Crystal record: K4HgCTe (R3m)

K4HgCTe was built from K4HgCSe (R3m; itself made from K4ZnP2 by substitution) by replacing Se by Te.

Method
We optimised the atoms and lattice with plane-wave PBEsol in Quantum ESPRESSO, keeping the symmetry. We then ran the hybrid HSE06@PBE (GPAW) and rSCAN (GPAW) on the result. For comparison we relaxed it with the machine-learned potential PET-OMat-S.

Computing times, on virtual CPUs of a shared server
Method | k-points | One run
PBEsol (Quantum ESPRESSO) | 6×6×6 | not given
rSCAN (GPAW) | 6×6×6 | 9.6 min on 4 CPUs
HSE06@PBE (GPAW) | 3×3×3 | 5.3 min on 2 CPUs
PET-OMat-S | n/a | under 1 s on 1 CPU
One run is the wall time to compute the 7-atom cell from scratch, at fixed geometry with those k-points, plus any analysis of its bands, orbitals and charges, which differs between methods.

Spin-orbit coupling is left out of the properties listed below, though the crystal holds Hg and Te. The formation energy's elemental references include diamond-cubic C. In PBEsol, the valence edge lies off the points of symmetry and was only roughly located, which at times puts the hole mass 10% or more off.

Structure
The crystal is trigonal (R3m). Its primitive cell in extended XYZ format, in Å:
7
Lattice="-5.5585 0 0 2.7793 -4.8138 0 2.7793 1.6046 8.9555" pbc="T T T"
C 0 -3.209 6.577
K 0 0 5.977
K 0 -3.209 3.822
K -2.779 -1.605 1.183
K 2.779 -1.605 7.23
Te 0 0 2.467
Hg 0 -3.209 8.567

Properties
Band gap (eV): PBEsol gives 0.41, HSE06@PBE gives 0.97, rSCAN gives 0.66
Formation energy (eV/atom): PBEsol gives 0.067, PET-OMat-S gives 0.040
Volume per atom (Å³): PBEsol gives 34.23, PET-OMat-S gives 36.87
Bulk modulus (GPa): PET-OMat-S gives 15
Harmonic-mean electron mass (m_e): PBEsol gives 0.266, rSCAN gives 0.296
Harmonic-mean hole mass (m_e): PBEsol gives 2.01

In PBEsol the gap is indirect; the valence edge is mainly C p.

Stability
At 0 K, PET-OMat-S finds no imaginary vibration in a supercell of 28 atoms. In PBEsol it is unstable against its elements.